Relaxed structures: SnPtS2Se2

In a sheet of SnPtS2Se2, every Pt atom was replaced by Zr, Mo or Hf. Each began in the structure of SnPtS2Se2, and the atoms and the in-plane lattice relaxed within its symmetry.

A sheet of SnPtS2Se2, relaxed in r2SCAN (VASP):
6
Lattice="3.6917 0 0 0 6.3797 0 0 0 15.8644" pbc="T T F"
Se 0 2.259 6.494
S 1.846 5.169 6.584
Sn 0 0 7.932
Pt 1.846 3.19 7.932
S 1.846 1.21 9.28
Se 0 4.121 9.37

A sheet of SnZrS2Se2, relaxed in r2SCAN (VASP):
6
Lattice="3.7465 0 0 0 6.5232 0 0 0 15.9362" pbc="T T F"
Se 0 2.205 6.351
S 1.873 5.452 6.549
Sn 0 0 7.968
Zr 1.873 3.262 7.968
S 1.873 1.071 9.387
Se 0 4.319 9.585

A sheet of SnMoS2Se2, unstable to distortion according to a learned potential, relaxed in r2SCAN (VASP):
6
Lattice="3.566 0 0 0 6.556 0 0 0 15.8967" pbc="T T F"
Se 0 2.252 6.395
S 1.783 5.239 6.587
Sn 0 0 7.948
Mo 1.783 3.278 7.948
S 1.783 1.317 9.309
Se 0 4.304 9.502

A sheet of SnMoS2Se2, unstable to distortion according to a learned potential, relaxed in PBEsol (VASP):
6
Lattice="3.5063 0 0 0 6.5387 0 0 0 15.8967" pbc="T T F"
Se 0 2.247 6.391
S 1.753 5.199 6.575
Sn 0 0 7.948
Mo 1.753 3.269 7.948
S 1.753 1.34 9.322
Se 0 4.291 9.506

A sheet of SnHfS2Se2, relaxed in r2SCAN (VASP):
6
Lattice="3.7288 0 0 0 6.475 0 0 0 15.9306" pbc="T T F"
Se 0 2.202 6.36
S 1.864 5.386 6.55
Sn 0 0 7.965
Hf 1.864 3.238 7.965
S 1.864 1.089 9.38
Se 0 4.273 9.57

A sheet of SnZrS2Se2, held on the lattice of SnPtS2Se2, relaxed in r2SCAN (VASP):
6
Lattice="3.6918 0 0 0 6.3797 0 0 0 15.8644" pbc="T T F"
Se 0 2.162 6.285
S 1.846 5.336 6.484
Sn 0 0 7.932
Zr 1.846 3.19 7.932
S 1.846 1.044 9.381
Se 0 4.218 9.579

A sheet of SnZrS2Se2, held on the lattice of SnPtS2Se2, relaxed in PBEsol (VASP):
6
Lattice="3.6777 0 0 0 6.356 0 0 0 15.8644" pbc="T T F"
Se 0 2.156 6.275
S 1.839 5.275 6.479
Sn 0 0 7.932
Zr 1.839 3.178 7.932
S 1.839 1.081 9.385
Se 0 4.2 9.589
